Relaxed structures: AlN

In AlN, one Al atom in 27 was replaced by Li, As or Sb. All runs used one cell of 54 atoms, in which the atoms and the lattice relaxed.

AlN (Fm-3m), relaxed in OFR2 (VASP):
{"group": "Fm-3m", "cell": {"a": 4.045}, "sites": [["Al", "4a", 0, 0, 0], ["N", "4b", 0, 0, 0.5]]}

Li substituting for Al in AlN (Fm-3m), 1 in 27, relaxed in r2SCAN (our DFT code):
{"group": "Fm-3m", "cell": {"a": 12.121}, "sites": [["Al", "24e", 0, 0, 0.3334], ["Al", "32f", 0.1664, 0.1664, 0.3336], ["Al", "48h", 0, 0.1641, 0.1641], ["Li", "4a", 0, 0, 0], ["N", "4b", 0, 0, 0.5], ["N", "24e", 0, 0, 0.1731], ["N", "32f", 0.1668, 0.1668, 0.1668], ["N", "48i", 0, 0.1668, 0.3332]]}

Li substituting for Al in AlN (Fm-3m), 1 in 27, relaxed in PBEsol (our DFT code):
{"group": "Fm-3m", "cell": {"a": 12.142}, "sites": [["Al", "24e", 0, 0, 0.3334], ["Al", "32f", 0.1663, 0.1663, 0.3337], ["Al", "48h", 0, 0.1641, 0.1641], ["Li", "4a", 0, 0, 0], ["N", "4b", 0, 0, 0.5], ["N", "24e", 0, 0, 0.173], ["N", "32f", 0.1668, 0.1668, 0.1668], ["N", "48i", 0, 0.1668, 0.3332]]}

Li substituting for Al in AlN (Fm-3m), 1 in 27, relaxed in OFR2 (VASP):
{"group": "Fm-3m", "cell": {"a": 12.143}, "sites": [["Al", "24e", 0, 0, 0.3335], ["Al", "32f", 0.1663, 0.1663, 0.3337], ["Al", "48h", 0, 0.1641, 0.1641], ["Li", "4a", 0, 0, 0], ["N", "4b", 0, 0, 0.5], ["N", "24e", 0, 0, 0.173], ["N", "32f", 0.1668, 0.1668, 0.1668], ["N", "48i", 0, 0.1669, 0.3331]]}

As substituting for Al in AlN (Fm-3m), 1 in 27, relaxed in r2SCAN (our DFT code):
{"group": "Fm-3m", "cell": {"a": 12.192}, "sites": [["Al", "24e", 0, 0, 0.3345], ["Al", "32f", 0.1666, 0.1666, 0.3334], ["Al", "48h", 0, 0.1678, 0.1678], ["As", "4a", 0, 0, 0], ["N", "4b", 0, 0, 0.5], ["N", "24e", 0, 0, 0.1748], ["N", "32f", 0.1667, 0.1667, 0.1667], ["N", "48i", 0, 0.1667, 0.3333]]}

As substituting for Al in AlN (Fm-3m), 1 in 27, relaxed in PBEsol (our DFT code):
{"group": "Fm-3m", "cell": {"a": 12.211}, "sites": [["Al", "24e", 0, 0, 0.3346], ["Al", "32f", 0.1666, 0.1666, 0.3334], ["Al", "48h", 0, 0.1678, 0.1678], ["As", "4a", 0, 0, 0], ["N", "4b", 0, 0, 0.5], ["N", "24e", 0, 0, 0.1745], ["N", "32f", 0.1667, 0.1667, 0.1667], ["N", "48i", 0, 0.1667, 0.3333]]}

As substituting for Al in AlN (Fm-3m), 1 in 27, relaxed in OFR2 (VASP):
{"group": "Fm-3m", "cell": {"a": 12.213}, "sites": [["Al", "24e", 0, 0, 0.3347], ["Al", "32f", 0.1666, 0.1666, 0.3334], ["Al", "48h", 0, 0.1678, 0.1678], ["As", "4a", 0, 0, 0], ["N", "4b", 0, 0, 0.5], ["N", "24e", 0, 0, 0.1748], ["N", "32f", 0.1667, 0.1667, 0.1667], ["N", "48i", 0, 0.1667, 0.3333]]}

Sb substituting for Al in AlN (Fm-3m), 1 in 27, relaxed in r2SCAN (our DFT code):
{"group": "Fm-3m", "cell": {"a": 12.266}, "sites": [["Al", "24e", 0, 0, 0.3352], ["Al", "32f", 0.1666, 0.1666, 0.3334], ["Al", "48h", 0, 0.1691, 0.1691], ["N", "4b", 0, 0, 0.5], ["N", "24e", 0, 0, 0.1805], ["N", "32f", 0.1668, 0.1668, 0.1668], ["N", "48i", 0, 0.1669, 0.3331], ["Sb", "4a", 0, 0, 0]]}

Sb substituting for Al in AlN (Fm-3m), 1 in 27, relaxed in PBEsol (our DFT code):
{"group": "Fm-3m", "cell": {"a": 12.284}, "sites": [["Al", "24e", 0, 0, 0.3353], ["Al", "32f", 0.1666, 0.1666, 0.3334], ["Al", "48h", 0, 0.169, 0.169], ["N", "4b", 0, 0, 0.5], ["N", "24e", 0, 0, 0.1803], ["N", "32f", 0.1668, 0.1668, 0.1668], ["N", "48i", 0, 0.1668, 0.3332], ["Sb", "4a", 0, 0, 0]]}

Sb substituting for Al in AlN (Fm-3m), 1 in 27, relaxed in OFR2 (VASP):
{"group": "Fm-3m", "cell": {"a": 12.286}, "sites": [["Al", "24e", 0, 0, 0.3354], ["Al", "32f", 0.1666, 0.1666, 0.3334], ["Al", "48h", 0, 0.1691, 0.1691], ["N", "4b", 0, 0, 0.5], ["N", "24e", 0, 0, 0.1805], ["N", "32f", 0.1668, 0.1668, 0.1668], ["N", "48i", 0, 0.1668, 0.3332], ["Sb", "4a", 0, 0, 0]]}
